Relaxed structures: Pb3ZrTi2O9

In Pb3ZrTi2O9, every Zr atom was replaced by Sn or Hf. Each began in the structure of Pb3ZrTi2O9, and the atoms and the lattice relaxed within its symmetry.

Pb3ZrTi2O9 (Pm), relaxed in PBE (SIESTA):
{"group": "Pm", "cell": {"a": 5.903, "b": 4.004, "c": 9.062, "beta": 104.12}, "sites": [["O", "1a", 0.1633, 0, 0.3395], ["O", "1a", 0.4793, 0, 0.9892], ["O", "1a", 0.8378, 0, 0.6638], ["O", "1b", 0.1704, 0.5, 0.8313], ["O", "1b", 0.3199, 0.5, 0.1714], ["O", "1b", 0.4854, 0.5, 0.4972], ["O", "1b", 0.6752, 0.5, 0.8233], ["O", "1b", 0.8486, 0.5, 0.1756], ["O", "1b", 0.995, 0.5, 0.5009], ["Pb", "1a", 0.0708, 0, 0.051], ["Pb", "1a", 0.4239, 0, 0.6891], ["Pb", "1a", 0.7535, 0, 0.3798], ["Ti", "1b", 0.2106, 0.5, 0.3597], ["Ti", "1b", 0.9, 0.5, 0.6958], ["Zr", "1b", 0.5468, 0.5, 0.0224]]}

Pb3HfTi2O9 (Pm), relaxed in PBEsol (VASP):
{"group": "Pm", "cell": {"a": 5.729, "b": 3.973, "c": 8.914, "beta": 106.15}, "sites": [["Hf", "1b", 0.5388, 0.5, 0.0185], ["O", "1a", 0.1684, 0, 0.3411], ["O", "1a", 0.4843, 0, 0.9925], ["O", "1a", 0.8349, 0, 0.6628], ["O", "1b", 0.1732, 0.5, 0.8351], ["O", "1b", 0.3264, 0.5, 0.1728], ["O", "1b", 0.4991, 0.5, 0.5033], ["O", "1b", 0.6732, 0.5, 0.8252], ["O", "1b", 0.8568, 0.5, 0.1773], ["O", "1b", 0.9974, 0.5, 0.5011], ["Pb", "1a", 0.0657, 0, 0.0493], ["Pb", "1a", 0.4166, 0, 0.6862], ["Pb", "1a", 0.7485, 0, 0.3764], ["Ti", "1b", 0.2082, 0.5, 0.3572], ["Ti", "1b", 0.8887, 0.5, 0.6914]]}

Pb3HfTi2O9 (Pm), relaxed in PBE (SIESTA):
{"group": "Pm", "cell": {"a": 5.849, "b": 4.011, "c": 9.033, "beta": 105.01}, "sites": [["Hf", "1b", 0.5414, 0.5, 0.02], ["O", "1a", 0.166, 0, 0.3404], ["O", "1a", 0.4852, 0, 0.9917], ["O", "1a", 0.8385, 0, 0.6646], ["O", "1b", 0.1733, 0.5, 0.8335], ["O", "1b", 0.3232, 0.5, 0.1719], ["O", "1b", 0.4908, 0.5, 0.4992], ["O", "1b", 0.6757, 0.5, 0.8252], ["O", "1b", 0.8497, 0.5, 0.1755], ["O", "1b", 0.9976, 0.5, 0.502], ["Pb", "1a", 0.064, 0, 0.0492], ["Pb", "1a", 0.4188, 0, 0.6871], ["Pb", "1a", 0.7494, 0, 0.377], ["Ti", "1b", 0.2101, 0.5, 0.3584], ["Ti", "1b", 0.8968, 0.5, 0.6947]]}
